Relaxed structures: PtAl2

In PtAl2, every Pt atom was replaced by Co or Ru. Each began in the structure of PtAl2, and the atoms and the lattice relaxed within its symmetry.

PtAl2 (Fm-3m), relaxed in OFR2 (VASP):
{"group": "Fm-3m", "cell": {"a": 5.888}, "sites": [["Al", "8c", 0.25, 0.25, 0.25], ["Pt", "4a", 0, 0, 0]]}

PtAl2 (Fm-3m), relaxed in vdW-DF-C09 (SIESTA):
{"group": "Fm-3m", "cell": {"a": 5.941}, "sites": [["Al", "8c", 0.25, 0.25, 0.25], ["Pt", "4a", 0, 0, 0]]}

CoAl2 (Fm-3m), relaxed in OFR2 (VASP):
{"group": "Fm-3m", "cell": {"a": 5.598}, "sites": [["Al", "8c", 0.25, 0.25, 0.25], ["Co", "4a", 0, 0, 0]]}

CoAl2 (Fm-3m), relaxed in vdW-DF-C09 (SIESTA):
{"group": "Fm-3m", "cell": {"a": 5.635}, "sites": [["Al", "8c", 0.25, 0.25, 0.25], ["Co", "4a", 0, 0, 0]]}

RuAl2 (Fm-3m), unstable to distortion according to a learned potential, relaxed in LDA (VASP):
{"group": "Fm-3m", "cell": {"a": 5.783}, "sites": [["Al", "8c", 0.25, 0.25, 0.25], ["Ru", "4a", 0, 0, 0]]}

RuAl2 (Fm-3m), unstable to distortion according to a learned potential, relaxed in OFR2 (VASP):
{"group": "Fm-3m", "cell": {"a": 5.811}, "sites": [["Al", "8c", 0.25, 0.25, 0.25], ["Ru", "4a", 0, 0, 0]]}

RuAl2 (Fm-3m), unstable to distortion according to a learned potential, relaxed in vdW-DF-C09 (SIESTA):
{"group": "Fm-3m", "cell": {"a": 5.869}, "sites": [["Al", "8c", 0.25, 0.25, 0.25], ["Ru", "4a", 0, 0, 0]]}

CoAl2 (Fm-3m), held on the lattice of PtAl2, spin-polarized, relaxed in r2SCAN (our DFT code):
{"group": "Fm-3m", "cell": {"a": 5.904}, "sites": [["Al", "8c", 0.25, 0.25, 0.25], ["Co", "4a", 0, 0, 0]]}

CoAl2 (Fm-3m), held on the lattice of PtAl2, spin-polarized, relaxed in PBEsol (our DFT code):
{"group": "Fm-3m", "cell": {"a": 5.896}, "sites": [["Al", "8c", 0.25, 0.25, 0.25], ["Co", "4a", 0, 0, 0]]}

CoAl2 (Fm-3m), held on the lattice of PtAl2, spin-polarized, relaxed in LDA (VASP):
{"group": "Fm-3m", "cell": {"a": 5.866}, "sites": [["Al", "8c", 0.25, 0.25, 0.25], ["Co", "4a", 0, 0, 0]]}

CoAl2 (Fm-3m), held on the lattice of PtAl2, spin-polarized, relaxed in r2SCAN+rVV10 (VASP):
{"group": "Fm-3m", "cell": {"a": 5.892}, "sites": [["Al", "8c", 0.25, 0.25, 0.25], ["Co", "4a", 0, 0, 0]]}

CoAl2 (Fm-3m), held on the lattice of PtAl2, spin-polarized, relaxed in OFR2 (VASP):
{"group": "Fm-3m", "cell": {"a": 5.888}, "sites": [["Al", "8c", 0.25, 0.25, 0.25], ["Co", "4a", 0, 0, 0]]}

CoAl2 (Fm-3m), held on the lattice of PtAl2, spin-polarized, relaxed in HSE06 (our DFT code) (doubtful):
{"group": "Fm-3m", "cell": {"a": 5.905}, "sites": [["Al", "8c", 0.25, 0.25, 0.25], ["Co", "4a", 0, 0, 0]]}

CoAl2 (Fm-3m), held on the lattice of PtAl2, spin-polarized, relaxed in vdW-DF-C09 (SIESTA):
{"group": "Fm-3m", "cell": {"a": 5.941}, "sites": [["Al", "8c", 0.25, 0.25, 0.25], ["Co", "4a", 0, 0, 0]]}
